Relaxed structures: Ga3P2Bi

In Ga3P2Bi, every P atom was replaced by N or As. Each began in the structure of Ga3P2Bi, and the atoms and the lattice relaxed within its symmetry.

Ga3As2Bi (I-4m2), held on the lattice of Ga3P2Bi, relaxed in PBE (VASP):
{"group": "I-4m2", "cell": {"a": 4.101, "c": 17.515}, "sites": [["As", "4f", 0, 0.5, 0.5775], ["Bi", "2c", 0, 0.5, 0.25], ["Ga", "2a", 0, 0, 0], ["Ga", "4e", 0, 0, 0.3451]]}
